Relaxed structures: Mg2Ga3AlO8

One point defect at a time was put into Mg2Ga3AlO8: O vacancy (next to 2 Ga and 2 Mg); O vacancy (next to 1 Al, 2 Ga and 1 Mg); Mg vacancy. The perfect cell has 28 atoms. Its lattice was held, and the atoms relaxed.

Mg2Ga3AlO8 (C2/m), relaxed in r2SCAN:
{"group": "C2/m", "cell": {"a": 10.039, "b": 5.769, "c": 5.846, "beta": 125.29}, "sites": [["Al", "2d", 0, 0.5, 0.5], ["Ga", "2b", 0, 0.5, 0], ["Ga", "4i", 0.1349, 0, 0.3859], ["Mg", "4e", 0.25, 0.25, 0], ["O", "4i", 0.2319, 0.5, 0.7383], ["O", "4i", 0.2368, 0.5, 0.2268], ["O", "8j", 0.0003, 0.2677, 0.2576]]}

Mg2Ga3AlO8 (C2/m), relaxed in PBEsol:
{"group": "C2/m", "cell": {"a": 10.06, "b": 5.779, "c": 5.862, "beta": 125.29}, "sites": [["Al", "2d", 0, 0.5, 0.5], ["Ga", "2b", 0, 0.5, 0], ["Ga", "4i", 0.1354, 0, 0.3863], ["Mg", "4e", 0.25, 0.25, 0], ["O", "4i", 0.2318, 0.5, 0.7387], ["O", "4i", 0.2368, 0.5, 0.2264], ["O", "8j", 0.0003, 0.2676, 0.2579]]}

Mg2Ga3AlO8 (C2/m), relaxed in r2SCAN+rVV10:
{"group": "C2/m", "cell": {"a": 10.019, "b": 5.756, "c": 5.834, "beta": 125.29}, "sites": [["Al", "2d", 0, 0.5, 0.5], ["Ga", "2b", 0, 0.5, 0], ["Ga", "4i", 0.1346, 0, 0.3856], ["Mg", "4e", 0.25, 0.25, 0], ["O", "4i", 0.232, 0.5, 0.7386], ["O", "4i", 0.2369, 0.5, 0.2269], ["O", "8j", 0.0002, 0.2677, 0.2575]]}

A neutral O vacancy (next to 2 Ga and 2 Mg) in Mg2Ga3AlO8 (C2/m), 28-atom cell, relaxed in r2SCAN:
27
Lattice="0 -5.769 0 -5.0193 2.8845 -0.0117 -3.2614 0 -9.5517" pbc="T T T"
Ga -8.242 0 -9.501
O -4.152 -4.235 -8.323
O -6.492 -2.884 -8.324
O -4.152 -1.534 -8.323
Ga -3.229 0 -7.684
Al -4.976 -2.884 -7.127
Ga -6.72 0 -6.878
O -3.434 -2.884 -6.047
O -5.796 -1.545 -6.024
O -5.796 1.545 -6.024
O -3.25 0 -5.851
Mg -4.143 -4.323 -4.791
Ga -6.649 -2.884 -4.803
Mg -4.143 -1.446 -4.791
O -5.042 -2.884 -3.677
O -2.501 -4.435 -3.526
O -2.501 -1.334 -3.526
O -4.834 0 -3.516
Ga -1.579 -2.884 -2.948
Al -3.323 0 -2.393
Ga -5.069 -2.884 -1.834
O -4.133 -1.341 -1.199
O -1.814 0 -1.203
O -4.133 1.341 -1.199
O -1.564 -2.884 -1.084
Mg -2.491 -4.292 -0.024
Mg -2.491 -1.477 -0.024

A neutral O vacancy (next to 2 Ga and 2 Mg) in Mg2Ga3AlO8 (C2/m), 28-atom cell, relaxed in PBEsol:
27
Lattice="0 -5.7788 0 -5.03 2.8894 -0.0107 -3.2665 0 -9.5762" pbc="T T T"
Ga -8.263 0 -9.53
O -4.16 -4.243 -8.343
O -6.503 -2.889 -8.344
O -4.16 -1.536 -8.343
Ga -3.23 0 -7.7
Al -4.983 -2.889 -7.145
Ga -6.732 0 -6.897
O -3.439 -2.889 -6.063
O -5.805 -1.548 -6.04
O -5.805 1.548 -6.04
O -3.257 0 -5.863
Mg -4.15 -4.33 -4.803
Ga -6.66 -2.889 -4.815
Mg -4.15 -1.449 -4.803
O -5.049 -2.889 -3.688
O -2.505 -4.442 -3.534
O -2.505 -1.337 -3.534
O -4.842 0 -3.527
Ga -1.579 -2.889 -2.953
Al -3.329 0 -2.399
Ga -5.084 -2.889 -1.84
O -4.142 -1.344 -1.204
O -1.82 0 -1.205
O -4.142 1.344 -1.204
O -1.572 -2.889 -1.084
Mg -2.5 -4.303 -0.02
Mg -2.5 -1.476 -0.02

A neutral O vacancy (next to 2 Ga and 2 Mg) in Mg2Ga3AlO8 (C2/m), 28-atom cell, relaxed in r2SCAN+rVV10:
27
Lattice="0 -5.756 0 -5.0094 2.878 -0.0117 -3.255 0 -9.5317" pbc="T T T"
Ga -8.223 0 -9.478
O -4.145 -4.226 -8.305
O -6.48 -2.878 -8.307
O -4.145 -1.53 -8.305
Ga -3.223 0 -7.668
Al -4.966 -2.878 -7.113
Ga -6.705 0 -6.867
O -3.425 -2.878 -6.034
O -5.785 -1.54 -6.012
O -5.785 1.54 -6.012
O -3.245 0 -5.838
Mg -4.135 -4.314 -4.781
Ga -6.636 -2.878 -4.793
Mg -4.135 -1.443 -4.781
O -5.031 -2.878 -3.67
O -2.497 -4.425 -3.519
O -2.497 -1.331 -3.519
O -4.825 0 -3.51
Ga -1.577 -2.878 -2.942
Al -3.317 0 -2.388
Ga -5.058 -2.878 -1.829
O -4.124 -1.339 -1.196
O -1.81 0 -1.2
O -4.124 1.339 -1.196
O -1.561 -2.878 -1.081
Mg -2.486 -4.284 -0.023
Mg -2.486 -1.472 -0.023

A neutral O vacancy (next to 1 Al, 2 Ga and 1 Mg) in Mg2Ga3AlO8 (C2/m), 28-atom cell, relaxed in r2SCAN:
27
Lattice="0 -5.769 0 -5.0193 2.8845 -0.0117 -3.2614 0 -9.5517" pbc="T T T"
Mg -5.772 -1.436 -9.54
O -6.689 0.003 -8.461
O -4.103 -4.302 -8.356
O -6.441 -2.888 -8.291
O -4.14 -1.582 -8.324
Ga -3.184 -0.075 -7.703
Al -4.874 -3.037 -7.24
Ga -6.611 -0.203 -6.523
O -3.5 -2.816 -6.046
O -5.797 1.668 -6.013
O -3.267 0.046 -5.861
Mg -4.165 -4.271 -4.782
Mg -4.143 -1.404 -4.784
Ga -1.658 0.015 -4.775
O -5.066 -2.816 -3.711
O -2.508 -1.317 -3.556
O -2.527 -4.407 -3.54
O -4.853 0.036 -3.538
Ga -1.594 -2.869 -2.937
Al -3.332 0.016 -2.395
Ga -5.074 -2.866 -1.853
O -4.142 -1.334 -1.251
O -1.811 -0.002 -1.26
O -4.154 1.359 -1.245
O -1.604 -2.888 -1.083
Ga -4.999 -0.007 -0.018
Mg -2.514 1.425 -0.01

A neutral O vacancy (next to 1 Al, 2 Ga and 1 Mg) in Mg2Ga3AlO8 (C2/m), 28-atom cell, relaxed in PBEsol:
27
Lattice="0 -5.7788 0 -5.03 2.8894 -0.0107 -3.2665 0 -9.5762" pbc="T T T"
Mg -5.783 -1.437 -9.564
O -6.702 0.005 -8.486
O -4.112 -4.309 -8.378
O -6.452 -2.89 -8.31
O -4.149 -1.581 -8.342
Ga -3.187 -0.073 -7.72
Al -4.882 -3.037 -7.255
Ga -6.622 -0.205 -6.542
O -3.505 -2.82 -6.058
O -5.806 1.668 -6.026
O -3.271 0.047 -5.874
Mg -4.168 -4.277 -4.794
Mg -4.156 -1.407 -4.799
Ga -1.66 0.003 -4.783
O -5.073 -2.822 -3.72
O -2.53 -4.416 -3.551
O -2.516 -1.323 -3.563
O -4.862 0.036 -3.551
Ga -1.592 -2.876 -2.942
Al -3.34 0.015 -2.401
Ga -5.089 -2.871 -1.858
O -4.15 -1.337 -1.256
O -1.817 -0.001 -1.262
O -4.162 1.363 -1.25
O -1.609 -2.892 -1.084
Ga -5.011 -0.007 -0.017
Mg -2.521 1.429 -0.009

A neutral O vacancy (next to 1 Al, 2 Ga and 1 Mg) in Mg2Ga3AlO8 (C2/m), 28-atom cell, relaxed in r2SCAN+rVV10:
27
Lattice="0 -5.756 0 -5.0094 2.878 -0.0117 -3.255 0 -9.5317" pbc="T T T"
Mg -5.76 -1.434 -9.52
O -6.674 0.002 -8.437
O -4.095 -4.293 -8.341
O -6.429 -2.882 -8.274
O -4.132 -1.579 -8.306
Ga -3.179 -0.076 -7.689
Al -4.865 -3.03 -7.224
Ga -6.595 -0.204 -6.506
O -3.49 -2.812 -6.032
O -5.788 1.655 -6.001
O -3.263 0.047 -5.851
Ga -1.653 -5.732 -4.772
Mg -4.158 -4.262 -4.77
Mg -4.135 -1.401 -4.775
O -5.055 -2.809 -3.703
O -2.503 -1.311 -3.551
O -2.524 -4.395 -3.532
O -4.845 0.036 -3.531
Ga -1.593 -2.86 -2.932
Al -3.325 0.016 -2.391
Ga -5.063 -2.86 -1.848
O -1.807 -0.002 -1.256
O -4.132 -1.332 -1.247
O -4.145 1.355 -1.24
O -1.601 -2.882 -1.081
Ga -4.989 -0.008 -0.017
Mg -2.509 1.421 -0.01

A neutral Mg vacancy in Mg2Ga3AlO8 (C2/m), 28-atom cell, spin-polarized, relaxed in r2SCAN:
27
Lattice="0 -5.769 0 -5.0193 2.8845 -0.0117 -3.2614 0 -9.5517" pbc="T T T"
O -6.718 -0.143 -8.405
O -4.136 -4.184 -8.313
O -4.132 -1.552 -8.322
O -6.534 -2.754 -8.243
Ga -3.305 0.022 -7.709
Al -4.957 -2.916 -7.193
Ga -6.706 -0.016 -6.568
O -3.448 -2.887 -6.011
O -5.777 -1.554 -5.986
O -5.789 1.539 -6.024
O -3.251 0.003 -5.86
Mg -4.14 -1.442 -4.782
Ga -1.631 0 -4.776
Mg -4.14 1.442 -4.782
O -5.03 -2.888 -3.703
O -2.503 -1.331 -3.577
O -4.833 0.003 -3.552
O -2.492 -4.423 -3.54
Ga -1.575 -2.869 -2.996
Al -3.324 0.032 -2.37
Ga -4.976 -2.907 -1.854
O -1.746 -0.13 -1.321
O -1.563 -2.742 -1.159
O -4.149 -1.333 -1.241
O -4.145 1.299 -1.25
Ga 0 -2.884 0
Mg -2.51 -1.442 -0.006

A neutral Mg vacancy in Mg2Ga3AlO8 (C2/m), 28-atom cell, spin-polarized, relaxed in PBEsol:
27
Lattice="0 -5.7788 0 -5.03 2.8894 -0.0107 -3.2665 0 -9.5762" pbc="T T T"
O -6.737 -0.113 -8.438
O -4.098 -4.205 -8.314
O -6.517 -2.811 -8.278
O -4.145 -1.56 -8.342
Ga -3.26 -0.013 -7.726
Al -4.972 -2.928 -7.211
Ga -6.723 -0.017 -6.597
O -3.457 -2.892 -6.026
O -5.791 -1.559 -6.012
O -5.796 1.533 -6.033
O -3.253 -0.003 -5.872
Mg -4.148 -1.445 -4.793
Ga -1.633 0 -4.788
Mg -4.148 1.445 -4.793
O -5.043 -2.886 -3.715
O -2.501 -4.423 -3.554
O -2.506 -1.33 -3.575
O -4.839 0.003 -3.561
Ga -1.573 -2.873 -2.989
Al -3.324 0.039 -2.376
Ga -5.036 -2.877 -1.861
O -1.779 -0.078 -1.309
O -4.198 1.316 -1.273
O -4.151 -1.329 -1.245
O -1.559 -2.777 -1.149
Ga 0 -2.889 0
Mg -2.515 -1.445 -0.005

A neutral Mg vacancy in Mg2Ga3AlO8 (C2/m), 28-atom cell, spin-polarized, relaxed in r2SCAN+rVV10:
27
Lattice="0 -5.756 0 -5.0094 2.878 -0.0117 -3.255 0 -9.5317" pbc="T T T"
O -6.701 -0.137 -8.389
O -4.131 -4.178 -8.301
O -4.126 -1.551 -8.305
O -6.522 -2.754 -8.23
Ga -3.299 0.019 -7.696
Al -4.949 -2.912 -7.179
Ga -6.692 -0.015 -6.554
O -3.441 -2.881 -5.999
O -5.765 -1.551 -5.976
O -5.777 1.535 -6.009
O -3.245 0.003 -5.849
Mg -4.132 -1.439 -4.772
Ga -1.628 0 -4.766
Mg -4.132 1.439 -4.772
O -5.019 -2.881 -3.694
O -2.499 -1.327 -3.568
O -2.488 -4.413 -3.534
O -4.823 0.003 -3.544
Ga -1.573 -2.863 -2.989
Al -3.315 0.034 -2.364
Ga -4.965 -2.897 -1.847
O -1.742 -0.124 -1.313
O -1.563 -2.741 -1.155
O -4.138 -1.327 -1.238
O -4.133 1.3 -1.243
Ga 0 -2.878 0
Mg -2.505 -1.439 -0.006
